Relaxed structures: SnGe4Si7

One point defect at a time was put into SnGe4Si7: Sn-on-Si antisite (site 1 of 7); Si vacancy (site 6 of 7); Si interstitial. The perfect cell has 24 atoms. Its lattice was held, and the atoms relaxed.

A neutral Sn-on-Si antisite (site 1 of 7) in SnGe4Si7 (P1), 24-atom cell, relaxed in r2SCAN:
24
Lattice="-7.9226 0.0001 0.0003 -3.9614 6.8715 -0.0006 1.981 -3.439 -9.7042" pbc="T T T"
Si -6.046 1.154 -8.172
Si -3.963 -2.384 -8.13
Si 0.001 -2.266 -8.091
Si -1.875 1.156 -8.144
Si -7.922 0.01 -7.36
Sn -3.962 0.009 -7.321
Ge -5.944 3.401 -7.325
Ge -1.98 3.401 -7.321
Ge -7.929 0.138 -4.996
Si -5.944 3.316 -4.898
Si -1.978 3.31 -4.903
Ge -3.951 0.136 -4.772
Sn -5.975 -1.178 -4.053
Si -7.922 2.309 -4.07
Sn -1.943 -1.181 -3.996
Si -3.962 2.345 -4.024
Ge -7.922 2.286 -1.622
Ge -3.963 2.31 -1.59
Ge -9.92 5.731 -1.494
Ge -5.928 5.729 -1.411
Si -5.943 1.148 -0.779
Si -1.981 1.174 -0.753
Si -7.945 4.571 -0.787
Si -3.941 4.573 -0.737

A neutral Sn-on-Si antisite (site 1 of 7) in SnGe4Si7 (P1), 24-atom cell, relaxed in PBE:
24
Lattice="-7.9924 -0.0005 -0.001 -3.9958 6.9295 0.0019 1.9966 -3.4724 -9.7938" pbc="T T T"
Si -6.103 1.156 -8.251
Si -4 -2.406 -8.209
Si 0 -2.286 -8.168
Si -1.89 1.158 -8.22
Si -7.992 0.005 -7.439
Sn -3.998 0.006 -7.392
Ge -5.998 3.425 -7.393
Ge -1.998 3.424 -7.387
Ge -8.001 0.14 -5.053
Si -5.996 3.338 -4.94
Si -1.997 3.333 -4.945
Ge -3.987 0.135 -4.813
Sn -6.033 -1.194 -4.092
Si -7.993 2.33 -4.111
Si -3.997 2.367 -4.062
Sn -1.957 -1.197 -4.031
Ge -7.992 2.304 -1.636
Ge -3.998 2.33 -1.603
Ge -10.007 5.779 -1.502
Ge -5.978 5.777 -1.414
Si -5.995 1.158 -0.782
Si -1.999 1.186 -0.754
Si -8.014 4.609 -0.789
Si -3.975 4.611 -0.735

A neutral Si vacancy (site 6 of 7) in SnGe4Si7 (P1), 24-atom cell, relaxed in r2SCAN:
23
Lattice="-7.9226 0.0001 0.0003 -3.9614 6.8715 -0.0006 1.981 -3.439 -9.7042" pbc="T T T"
Si -3.949 -2.182 -8.101
Si -0.024 -2.115 -8.068
Si -5.961 1.226 -8.122
Si -1.965 1.276 -8.01
Si -3.974 0.118 -7.357
Si -7.905 0.139 -7.275
Ge -5.94 3.517 -7.272
Ge -9.916 3.631 -7.271
Ge -7.664 0.143 -4.863
Ge -4.168 0.155 -4.921
Si -5.942 3.446 -4.834
Sn -9.891 3.931 -4.554
Sn -1.963 -1.008 -4.03
Si -7.83 2.376 -3.981
Si -4.041 2.387 -4.005
Ge -7.879 2.315 -1.561
Ge -4.016 2.328 -1.569
Ge -9.925 5.663 -1.636
Ge -5.948 5.814 -1.417
Si -5.941 1.109 -0.787
Si -7.926 4.61 -0.776
Si -1.995 1.256 -0.732
Si -3.977 4.615 -0.716

A neutral Si vacancy (site 6 of 7) in SnGe4Si7 (P1), 24-atom cell, relaxed in PBE:
23
Lattice="-7.9924 -0.0005 -0.001 -3.9958 6.9295 0.0019 1.9966 -3.4724 -9.7938" pbc="T T T"
Si -3.987 -2.199 -8.172
Si -0.027 -2.133 -8.15
Si -6.017 1.23 -8.2
Si -1.983 1.263 -8.076
Si -4.019 0.113 -7.425
Ge -10.007 3.644 -7.357
Si -7.968 0.129 -7.339
Ge -5.994 3.544 -7.335
Ge -4.285 0.127 -4.955
Ge -7.642 0.111 -4.895
Si -5.996 3.487 -4.869
Sn -9.977 3.932 -4.619
Sn -1.975 -0.987 -4.09
Si -4.088 2.401 -4.053
Si -7.889 2.387 -4.029
Ge -7.95 2.344 -1.582
Ge -4.051 2.354 -1.591
Ge -10.016 5.733 -1.61
Ge -5.997 5.872 -1.435
Si -5.995 1.14 -0.778
Si -7.991 4.657 -0.782
Si -2.013 1.276 -0.737
Si -4.019 4.651 -0.71

A neutral Si interstitial in SnGe4Si7 (P1), 24-atom cell, relaxed in r2SCAN:
25
Lattice="-7.9226 0.0001 0.0003 -3.9614 6.8715 -0.0006 1.981 -3.439 -9.7042" pbc="T T T"
Si -3.889 -2.332 -8.098
Si -5.901 1.097 -8.105
Si 0.038 -2.244 -7.974
Si -1.946 1.079 -8.046
Si -3.933 -0.063 -7.446
Si -7.874 0.025 -7.294
Ge -9.857 3.388 -7.286
Ge -5.883 3.387 -7.249
Ge -3.937 -0.043 -5.098
Ge -7.867 0.168 -4.933
Si -1.944 3.244 -4.869
Si -5.847 3.324 -4.797
Si -3.896 2.104 -4.143
Sn -5.937 -1.232 -4.048
Sn -1.915 -1.118 -3.958
Si -7.858 2.341 -4.034
Ge -5.215 3.257 -2.024
Si -3.801 1.289 -1.886
Ge -7.842 2.382 -1.596
Ge -9.892 5.633 -1.466
Ge -5.879 5.997 -1.315
Si -5.93 1.033 -0.755
Si -7.836 4.656 -0.723
Si -1.901 1.396 -0.599
Si -3.976 4.711 -0.623

A neutral Si interstitial in SnGe4Si7 (P1), 24-atom cell, relaxed in PBE:
25
Lattice="-7.9924 -0.0005 -0.001 -3.9958 6.9295 0.0019 1.9966 -3.4724 -9.7938" pbc="T T T"
Si -3.946 -2.318 -8.162
Si -5.958 1.109 -8.179
Si 0.024 -2.251 -8.063
Si -1.953 1.089 -8.125
Si -3.966 -0.032 -7.505
Si -7.944 0.028 -7.363
Ge -9.958 3.428 -7.361
Ge -5.954 3.431 -7.331
Ge -3.956 0.011 -5.124
Ge -7.944 0.175 -4.978
Si -1.958 3.303 -4.914
Si -5.926 3.382 -4.865
Si -3.946 2.2 -4.176
Sn -5.975 -1.209 -4.079
Si -7.935 2.373 -4.074
Sn -1.937 -1.114 -3.954
Ge -5.25 3.221 -2.067
Si -3.87 1.058 -1.975
Ge -7.977 2.391 -1.606
Ge -9.925 5.707 -1.464
Ge -5.834 5.997 -1.269
Si -6.025 1.087 -0.74
Si -7.861 4.689 -0.723
Si -1.989 1.39 -0.62
Si -3.923 4.645 -0.64
